Relaxed structures: MgPtPd2

Biaxial strain was applied to MgPtPd2 in the (001) plane. Positive strain is tensile. The atoms and the rest of the lattice relaxed, so that the only stress is the imposed one.

MgPtPd2 (P4/mmm), relaxed in optPBE-vdW (VASP):
{"group": "P4/mmm", "cell": {"a": 3.995, "c": 3.942}, "sites": [["Mg", "1a", 0, 0, 0], ["Pd", "2e", 0, 0.5, 0.5], ["Pt", "1c", 0.5, 0.5, 0]]}

MgPtPd2 (P4/mmm), relaxed in HSE12s (our DFT code):
{"group": "P4/mmm", "cell": {"a": 3.99, "c": 3.811}, "sites": [["Mg", "1a", 0, 0, 0], ["Pd", "2e", 0, 0.5, 0.5], ["Pt", "1c", 0.5, 0.5, 0]]}

MgPtPd2 (P4/mmm), relaxed in vdW-DF-cx (SIESTA):
{"group": "P4/mmm", "cell": {"a": 3.949, "c": 3.873}, "sites": [["Mg", "1a", 0, 0, 0], ["Pd", "2e", 0, 0.5, 0.5], ["Pt", "1c", 0.5, 0.5, 0]]}

MgPtPd2 (P4/mmm), -2% biaxial strain in the (001) plane, relaxed in r2SCAN (our DFT code):
{"group": "P4/mmm", "cell": {"a": 3.873, "c": 3.999}, "sites": [["Mg", "1a", 0, 0, 0], ["Pd", "2e", 0, 0.5, 0.5], ["Pt", "1c", 0.5, 0.5, 0]]}

MgPtPd2 (P4/mmm), -2% biaxial strain in the (001) plane, relaxed in PBEsol (our DFT code):
{"group": "P4/mmm", "cell": {"a": 3.847, "c": 3.975}, "sites": [["Mg", "1a", 0, 0, 0], ["Pd", "2e", 0, 0.5, 0.5], ["Pt", "1c", 0.5, 0.5, 0]]}

MgPtPd2 (P4/mmm), -2% biaxial strain in the (001) plane, relaxed in LDA (VASP):
{"group": "P4/mmm", "cell": {"a": 3.811, "c": 3.952}, "sites": [["Mg", "1a", 0, 0, 0], ["Pd", "2e", 0, 0.5, 0.5], ["Pt", "1c", 0.5, 0.5, 0]]}

MgPtPd2 (P4/mmm), -2% biaxial strain in the (001) plane, relaxed in optPBE-vdW (VASP):
{"group": "P4/mmm", "cell": {"a": 3.915, "c": 4.052}, "sites": [["Mg", "1a", 0, 0, 0], ["Pd", "2e", 0, 0.5, 0.5], ["Pt", "1c", 0.5, 0.5, 0]]}

MgPtPd2 (P4/mmm), -2% biaxial strain in the (001) plane, relaxed in HSE06 (our DFT code):
{"group": "P4/mmm", "cell": {"a": 3.91, "c": 3.928}, "sites": [["Mg", "1a", 0, 0, 0], ["Pd", "2e", 0, 0.5, 0.5], ["Pt", "1c", 0.5, 0.5, 0]]}

MgPtPd2 (P4/mmm), -2% biaxial strain in the (001) plane, relaxed in HSE12s (our DFT code):
{"group": "P4/mmm", "cell": {"a": 3.91, "c": 3.915}, "sites": [["Mg", "1a", 0, 0, 0], ["Pd", "2e", 0, 0.5, 0.5], ["Pt", "1c", 0.5, 0.5, 0]]}

MgPtPd2 (P4/mmm), -2% biaxial strain in the (001) plane, relaxed in vdW-DF-cx (SIESTA):
{"group": "P4/mmm", "cell": {"a": 3.87, "c": 3.983}, "sites": [["Mg", "1a", 0, 0, 0], ["Pd", "2e", 0, 0.5, 0.5], ["Pt", "1c", 0.5, 0.5, 0]]}

MgPtPd2 (P4/mmm), -1% biaxial strain in the (001) plane, relaxed in r2SCAN (our DFT code):
{"group": "P4/mmm", "cell": {"a": 3.912, "c": 3.944}, "sites": [["Mg", "1a", 0, 0, 0], ["Pd", "2e", 0, 0.5, 0.5], ["Pt", "1c", 0.5, 0.5, 0]]}

MgPtPd2 (P4/mmm), -1% biaxial strain in the (001) plane, relaxed in PBEsol (our DFT code):
{"group": "P4/mmm", "cell": {"a": 3.886, "c": 3.923}, "sites": [["Mg", "1a", 0, 0, 0], ["Pd", "2e", 0, 0.5, 0.5], ["Pt", "1c", 0.5, 0.5, 0]]}

MgPtPd2 (P4/mmm), -1% biaxial strain in the (001) plane, relaxed in LDA (VASP):
{"group": "P4/mmm", "cell": {"a": 3.85, "c": 3.901}, "sites": [["Mg", "1a", 0, 0, 0], ["Pd", "2e", 0, 0.5, 0.5], ["Pt", "1c", 0.5, 0.5, 0]]}

MgPtPd2 (P4/mmm), -1% biaxial strain in the (001) plane, relaxed in optPBE-vdW (VASP):
{"group": "P4/mmm", "cell": {"a": 3.955, "c": 3.998}, "sites": [["Mg", "1a", 0, 0, 0], ["Pd", "2e", 0, 0.5, 0.5], ["Pt", "1c", 0.5, 0.5, 0]]}

MgPtPd2 (P4/mmm), -1% biaxial strain in the (001) plane, relaxed in HSE06 (our DFT code):
{"group": "P4/mmm", "cell": {"a": 3.95, "c": 3.875}, "sites": [["Mg", "1a", 0, 0, 0], ["Pd", "2e", 0, 0.5, 0.5], ["Pt", "1c", 0.5, 0.5, 0]]}

MgPtPd2 (P4/mmm), -1% biaxial strain in the (001) plane, relaxed in HSE12s (our DFT code):
{"group": "P4/mmm", "cell": {"a": 3.95, "c": 3.864}, "sites": [["Mg", "1a", 0, 0, 0], ["Pd", "2e", 0, 0.5, 0.5], ["Pt", "1c", 0.5, 0.5, 0]]}

MgPtPd2 (P4/mmm), -1% biaxial strain in the (001) plane, relaxed in vdW-DF-cx (SIESTA):
{"group": "P4/mmm", "cell": {"a": 3.909, "c": 3.928}, "sites": [["Mg", "1a", 0, 0, 0], ["Pd", "2e", 0, 0.5, 0.5], ["Pt", "1c", 0.5, 0.5, 0]]}

MgPtPd2 (P4/mmm), +1% biaxial strain in the (001) plane, relaxed in r2SCAN (our DFT code):
{"group": "P4/mmm", "cell": {"a": 3.991, "c": 3.832}, "sites": [["Mg", "1a", 0, 0, 0], ["Pd", "2e", 0, 0.5, 0.5], ["Pt", "1c", 0.5, 0.5, 0]]}

MgPtPd2 (P4/mmm), +1% biaxial strain in the (001) plane, relaxed in PBEsol (our DFT code):
{"group": "P4/mmm", "cell": {"a": 3.965, "c": 3.814}, "sites": [["Mg", "1a", 0, 0, 0], ["Pd", "2e", 0, 0.5, 0.5], ["Pt", "1c", 0.5, 0.5, 0]]}

MgPtPd2 (P4/mmm), +1% biaxial strain in the (001) plane, relaxed in LDA (VASP):
{"group": "P4/mmm", "cell": {"a": 3.928, "c": 3.793}, "sites": [["Mg", "1a", 0, 0, 0], ["Pd", "2e", 0, 0.5, 0.5], ["Pt", "1c", 0.5, 0.5, 0]]}

MgPtPd2 (P4/mmm), +1% biaxial strain in the (001) plane, relaxed in optPBE-vdW (VASP):
{"group": "P4/mmm", "cell": {"a": 4.035, "c": 3.885}, "sites": [["Mg", "1a", 0, 0, 0], ["Pd", "2e", 0, 0.5, 0.5], ["Pt", "1c", 0.5, 0.5, 0]]}

MgPtPd2 (P4/mmm), +1% biaxial strain in the (001) plane, relaxed in HSE06 (our DFT code):
{"group": "P4/mmm", "cell": {"a": 4.03, "c": 3.766}, "sites": [["Mg", "1a", 0, 0, 0], ["Pd", "2e", 0, 0.5, 0.5], ["Pt", "1c", 0.5, 0.5, 0]]}

MgPtPd2 (P4/mmm), +1% biaxial strain in the (001) plane, relaxed in HSE12s (our DFT code):
{"group": "P4/mmm", "cell": {"a": 4.03, "c": 3.752}, "sites": [["Mg", "1a", 0, 0, 0], ["Pd", "2e", 0, 0.5, 0.5], ["Pt", "1c", 0.5, 0.5, 0]]}

MgPtPd2 (P4/mmm), +1% biaxial strain in the (001) plane, relaxed in vdW-DF-cx (SIESTA):
{"group": "P4/mmm", "cell": {"a": 3.988, "c": 3.816}, "sites": [["Mg", "1a", 0, 0, 0], ["Pd", "2e", 0, 0.5, 0.5], ["Pt", "1c", 0.5, 0.5, 0]]}

MgPtPd2 (P4/mmm), +2% biaxial strain in the (001) plane, relaxed in r2SCAN (our DFT code):
{"group": "P4/mmm", "cell": {"a": 4.031, "c": 3.779}, "sites": [["Mg", "1a", 0, 0, 0], ["Pd", "2e", 0, 0.5, 0.5], ["Pt", "1c", 0.5, 0.5, 0]]}

MgPtPd2 (P4/mmm), +2% biaxial strain in the (001) plane, relaxed in PBEsol (our DFT code):
{"group": "P4/mmm", "cell": {"a": 4.004, "c": 3.76}, "sites": [["Mg", "1a", 0, 0, 0], ["Pd", "2e", 0, 0.5, 0.5], ["Pt", "1c", 0.5, 0.5, 0]]}

MgPtPd2 (P4/mmm), +2% biaxial strain in the (001) plane, relaxed in LDA (VASP):
{"group": "P4/mmm", "cell": {"a": 3.967, "c": 3.738}, "sites": [["Mg", "1a", 0, 0, 0], ["Pd", "2e", 0, 0.5, 0.5], ["Pt", "1c", 0.5, 0.5, 0]]}

MgPtPd2 (P4/mmm), +2% biaxial strain in the (001) plane, relaxed in optPBE-vdW (VASP):
{"group": "P4/mmm", "cell": {"a": 4.075, "c": 3.83}, "sites": [["Mg", "1a", 0, 0, 0], ["Pd", "2e", 0, 0.5, 0.5], ["Pt", "1c", 0.5, 0.5, 0]]}

MgPtPd2 (P4/mmm), +2% biaxial strain in the (001) plane, relaxed in HSE06 (our DFT code):
{"group": "P4/mmm", "cell": {"a": 4.07, "c": 3.708}, "sites": [["Mg", "1a", 0, 0, 0], ["Pd", "2e", 0, 0.5, 0.5], ["Pt", "1c", 0.5, 0.5, 0]]}

MgPtPd2 (P4/mmm), +2% biaxial strain in the (001) plane, relaxed in HSE12s (our DFT code):
{"group": "P4/mmm", "cell": {"a": 4.07, "c": 3.694}, "sites": [["Mg", "1a", 0, 0, 0], ["Pd", "2e", 0, 0.5, 0.5], ["Pt", "1c", 0.5, 0.5, 0]]}

MgPtPd2 (P4/mmm), +2% biaxial strain in the (001) plane, relaxed in vdW-DF-cx (SIESTA):
{"group": "P4/mmm", "cell": {"a": 4.028, "c": 3.759}, "sites": [["Mg", "1a", 0, 0, 0], ["Pd", "2e", 0, 0.5, 0.5], ["Pt", "1c", 0.5, 0.5, 0]]}

MgPtPd2 (P4/mmm), +2% biaxial strain in the (001) plane, other dimensions held, relaxed in r2SCAN (our DFT code):
{"group": "P4/mmm", "cell": {"a": 4.031, "c": 3.889}, "sites": [["Mg", "1a", 0, 0, 0], ["Pd", "2e", 0, 0.5, 0.5], ["Pt", "1c", 0.5, 0.5, 0]]}

MgPtPd2 (P4/mmm), +2% biaxial strain in the (001) plane, other dimensions held, relaxed in PBEsol (our DFT code):
{"group": "P4/mmm", "cell": {"a": 4.004, "c": 3.869}, "sites": [["Mg", "1a", 0, 0, 0], ["Pd", "2e", 0, 0.5, 0.5], ["Pt", "1c", 0.5, 0.5, 0]]}

MgPtPd2 (P4/mmm), +2% biaxial strain in the (001) plane, other dimensions held, relaxed in LDA (VASP):
{"group": "P4/mmm", "cell": {"a": 3.967, "c": 3.848}, "sites": [["Mg", "1a", 0, 0, 0], ["Pd", "2e", 0, 0.5, 0.5], ["Pt", "1c", 0.5, 0.5, 0]]}

MgPtPd2 (P4/mmm), +2% biaxial strain in the (001) plane, other dimensions held, relaxed in optPBE-vdW (VASP):
{"group": "P4/mmm", "cell": {"a": 4.075, "c": 3.942}, "sites": [["Mg", "1a", 0, 0, 0], ["Pd", "2e", 0, 0.5, 0.5], ["Pt", "1c", 0.5, 0.5, 0]]}

MgPtPd2 (P4/mmm), +2% biaxial strain in the (001) plane, other dimensions held, relaxed in HSE06 (our DFT code):
{"group": "P4/mmm", "cell": {"a": 4.07, "c": 3.822}, "sites": [["Mg", "1a", 0, 0, 0], ["Pd", "2e", 0, 0.5, 0.5], ["Pt", "1c", 0.5, 0.5, 0]]}

MgPtPd2 (P4/mmm), +2% biaxial strain in the (001) plane, other dimensions held, relaxed in HSE12s (our DFT code):
{"group": "P4/mmm", "cell": {"a": 4.07, "c": 3.811}, "sites": [["Mg", "1a", 0, 0, 0], ["Pd", "2e", 0, 0.5, 0.5], ["Pt", "1c", 0.5, 0.5, 0]]}

MgPtPd2 (P4/mmm), +2% biaxial strain in the (001) plane, other dimensions held, relaxed in vdW-DF-cx (SIESTA):
{"group": "P4/mmm", "cell": {"a": 4.028, "c": 3.874}, "sites": [["Mg", "1a", 0, 0, 0], ["Pd", "2e", 0, 0.5, 0.5], ["Pt", "1c", 0.5, 0.5, 0]]}
